Crystal record: Pb3HfNb2O9 (P4/mmm)

Pb3HfNb2O9 was derived from Pb3HfTi2O9 (P4/mmm; itself made from PbTiO3 by substitution) by replacing Ti by Nb.

How was it computed?
VASP relaxed the cell in PBE, with PBE PAW potentials (O, Nb_sv, Hf_pv, Pb_d), a 520 eV cutoff, Gaussian smearing of 0.1 eV. A copy was also relaxed with the machine-learned potential SevenNet-l3i5.

Computing times, on virtual CPUs of a shared server
Method | k-points | One run
PBE (VASP) | 8×8×3 | 2.8 min on 6 CPUs
SevenNet-l3i5 | n/a | 1 s on 1 CPU
One run is the wall time to compute the 15-atom cell from scratch, at fixed geometry with those k-points, plus any analysis of its bands, orbitals and charges, which differs between methods.

A machine-learned potential finds that this structure, once disturbed, distorts and gains at least 6 meV per atom. The density of states is a broadened average over interpolated bands, and can be 20% or more from the value at the Fermi level itself.

What does the calculation predict?
Method | Formation energy (eV/atom) | Volume per atom (Å³) | Density of states within 0.4 eV of E_F (states/eV per atom)
PBE | −2.191 | 13.85 | 0.30
SevenNet-l3i5 | −2.126 | 14.10 | n/a

It has no band gap in PBE, and the states at the Fermi level are mainly Nb d.

What is known of its stability?
At 0 K, SevenNet-l3i5 finds it unstable, with imaginary vibration at the zone centre (down to 70i cm⁻¹).

Where are the atoms?
data_Pb3HfNb2O9
_symmetry_space_group_name_H-M 'P4/mmm'
_symmetry_Int_Tables_number 123
_cell_length_a 4.103
_cell_length_b 4.103
_cell_length_c 12.341
_cell_angle_alpha 90
_cell_angle_beta 90
_cell_angle_gamma 90
loop_
_atom_site_label
_atom_site_fract_x
_atom_site_fract_y
_atom_site_fract_z
O1 0.5 0.5 0.3303
O2 0 0.5 0.5
O3 0 0.5 0.1634
O4 0.5 0.5 0
Nb1 0.5 0.5 0.1637
Hf1 0.5 0.5 0.5
Pb1 0 0 0.3341
Pb2 0 0 0